Relaxed structures: Hf3IrPdIn3

Biaxial strain was applied to Hf3IrPdIn3 in the (11-20) plane. Positive strain is tensile. The atoms and the rest of the lattice relaxed, so that the only stress is the imposed one.

Hf3IrPdIn3 (P-6), relaxed in r2SCAN (VASP):
{"group": "P-6", "cell": {"a": 7.443, "c": 3.314}, "sites": [["Hf", "3j", 0.3453, 0.2547, 0], ["In", "3k", 0.1041, 0.4299, 0.5], ["Ir", "1f", "2/3", "1/3", 0.5], ["Pd", "1b", 0, 0, 0.5]]}

Hf3IrPdIn3 (P-6), relaxed in PBEsol (VASP):
{"group": "P-6", "cell": {"a": 7.397, "c": 3.286}, "sites": [["Hf", "3j", 0.3445, 0.2557, 0], ["In", "3k", 0.1035, 0.4296, 0.5], ["Ir", "1f", "2/3", "1/3", 0.5], ["Pd", "1b", 0, 0, 0.5]]}

Hf3IrPdIn3 (P-6), -2% biaxial strain in the (11-20) plane, relaxed in r2SCAN (VASP):
{"group": "Pm", "cell": {"a": 7.367, "b": 3.247, "c": 7.372, "beta": 118.0}, "sites": [["Hf", "1a", 0.0766, 0, 0.3205], ["Hf", "1a", 0.248, 0, 0.9245], ["Hf", "1a", 0.6764, 0, 0.756], ["In", "1b", 0.4378, 0.5, 0.3398], ["In", "1b", 0.6589, 0.5, 0.0983], ["In", "1b", 0.9047, 0.5, 0.5643], ["Ir", "1b", 0.9977, 0.5, 0.9987], ["Pd", "1b", 0.3334, 0.5, 0.6646]]}

Hf3IrPdIn3 (P-6), -2% biaxial strain in the (11-20) plane, relaxed in PBEsol (VASP):
{"group": "Pm", "cell": {"a": 7.321, "b": 3.22, "c": 7.326, "beta": 118.0}, "sites": [["Hf", "1a", 0.0758, 0, 0.3211], ["Hf", "1a", 0.2494, 0, 0.9253], ["Hf", "1a", 0.6757, 0, 0.7545], ["In", "1b", 0.4374, 0.5, 0.3396], ["In", "1b", 0.6593, 0.5, 0.0982], ["In", "1b", 0.9051, 0.5, 0.565], ["Ir", "1b", 0.9975, 0.5, 0.9986], ["Pd", "1b", 0.3331, 0.5, 0.6644]]}

Hf3IrPdIn3 (P-6), -1% biaxial strain in the (11-20) plane, relaxed in r2SCAN (VASP):
{"group": "Pm", "cell": {"a": 7.405, "b": 3.28, "c": 7.406, "beta": 119.02}, "sites": [["Hf", "1a", 0.0775, 0, 0.3211], ["Hf", "1a", 0.2454, 0, 0.9228], ["Hf", "1a", 0.6774, 0, 0.7565], ["In", "1b", 0.4375, 0.5, 0.3402], ["In", "1b", 0.6589, 0.5, 0.0974], ["In", "1b", 0.9041, 0.5, 0.5635], ["Ir", "1b", 0.9989, 0.5, 0.9995], ["Pd", "1b", 0.3335, 0.5, 0.6658]]}

Hf3IrPdIn3 (P-6), -1% biaxial strain in the (11-20) plane, relaxed in PBEsol (VASP):
{"group": "Pm", "cell": {"a": 7.359, "b": 3.253, "c": 7.36, "beta": 119.01}, "sites": [["Hf", "1a", 0.0767, 0, 0.3218], ["Hf", "1a", 0.2469, 0, 0.9237], ["Hf", "1a", 0.6767, 0, 0.7548], ["In", "1b", 0.4371, 0.5, 0.34], ["In", "1b", 0.6592, 0.5, 0.0971], ["In", "1b", 0.9044, 0.5, 0.5641], ["Ir", "1b", 0.9988, 0.5, 0.9995], ["Pd", "1b", 0.3334, 0.5, 0.6657]]}

Hf3IrPdIn3 (P-6), +1% biaxial strain in the (11-20) plane, relaxed in r2SCAN (VASP):
{"group": "Pm", "cell": {"a": 7.375, "b": 3.346, "c": 7.482, "beta": 119.52}, "sites": [["Hf", "1a", 0.3214, 0, 0.2415], ["Hf", "1a", 0.758, 0, 0.0783], ["Hf", "1a", 0.9203, 0, 0.6801], ["In", "1b", 0.0957, 0.5, 0.4365], ["In", "1b", 0.3419, 0.5, 0.9043], ["In", "1b", 0.5616, 0.5, 0.6587], ["Ir", "1b", 0.0004, 0.5, 0.9994], ["Pd", "1b", 0.6674, 0.5, 0.3345]]}

Hf3IrPdIn3 (P-6), +1% biaxial strain in the (11-20) plane, relaxed in PBEsol (VASP):
{"group": "Pm", "cell": {"a": 7.33, "b": 3.319, "c": 7.435, "beta": 119.52}, "sites": [["Hf", "1a", 0.3222, 0, 0.2434], ["Hf", "1a", 0.7562, 0, 0.0774], ["Hf", "1a", 0.9213, 0, 0.6792], ["In", "1b", 0.0954, 0.5, 0.4358], ["In", "1b", 0.3415, 0.5, 0.9046], ["In", "1b", 0.5622, 0.5, 0.659], ["Ir", "1b", 0.0004, 0.5, 0.9993], ["Pd", "1b", 0.6675, 0.5, 0.3345]]}

Hf3IrPdIn3 (P-6), +2% biaxial strain in the (11-20) plane, relaxed in r2SCAN (VASP):
{"group": "Pm", "cell": {"a": 7.312, "b": 3.38, "c": 7.521, "beta": 119.04}, "sites": [["Hf", "1a", 0.3209, 0, 0.2397], ["Hf", "1a", 0.759, 0, 0.0782], ["Hf", "1a", 0.9197, 0, 0.6819], ["In", "1b", 0.0949, 0.5, 0.4354], ["In", "1b", 0.3431, 0.5, 0.9053], ["In", "1b", 0.5607, 0.5, 0.6583], ["Ir", "1b", 0.0006, 0.5, 0.9987], ["Pd", "1b", 0.6678, 0.5, 0.3358]]}

Hf3IrPdIn3 (P-6), +2% biaxial strain in the (11-20) plane, relaxed in PBEsol (VASP):
{"group": "Pm", "cell": {"a": 7.266, "b": 3.351, "c": 7.474, "beta": 119.04}, "sites": [["Hf", "1a", 0.3217, 0, 0.2417], ["Hf", "1a", 0.7571, 0, 0.0774], ["Hf", "1a", 0.9206, 0, 0.6808], ["In", "1b", 0.0947, 0.5, 0.4348], ["In", "1b", 0.3427, 0.5, 0.9056], ["In", "1b", 0.5613, 0.5, 0.6586], ["Ir", "1b", 0.0006, 0.5, 0.9986], ["Pd", "1b", 0.668, 0.5, 0.3358]]}

Hf3IrPdIn3 (P-6), +2% biaxial strain in the (11-20) plane, other dimensions held, relaxed in r2SCAN (VASP):
{"group": "Pm", "cell": {"a": 7.443, "b": 3.38, "c": 7.555, "beta": 119.51}, "sites": [["Hf", "1a", 0.3179, 0, 0.0784], ["Hf", "1a", 0.7624, 0, 0.6825], ["Hf", "1a", 0.9198, 0, 0.239], ["In", "1b", 0.0961, 0.5, 0.6575], ["In", "1b", 0.3418, 0.5, 0.4364], ["In", "1b", 0.5623, 0.5, 0.9055], ["Ir", "1b", 0.9989, 0.5, 0.9993], ["Pd", "1b", 0.6674, 0.5, 0.3346]]}

Hf3IrPdIn3 (P-6), +2% biaxial strain in the (11-20) plane, other dimensions held, relaxed in PBEsol (VASP):
{"group": "Pm", "cell": {"a": 7.397, "b": 3.351, "c": 7.508, "beta": 119.51}, "sites": [["Hf", "1a", 0.319, 0, 0.0775], ["Hf", "1a", 0.7604, 0, 0.6814], ["Hf", "1a", 0.9208, 0, 0.241], ["In", "1b", 0.0959, 0.5, 0.6579], ["In", "1b", 0.3414, 0.5, 0.4357], ["In", "1b", 0.5631, 0.5, 0.9059], ["Ir", "1b", 0.9988, 0.5, 0.9993], ["Pd", "1b", 0.6672, 0.5, 0.3347]]}
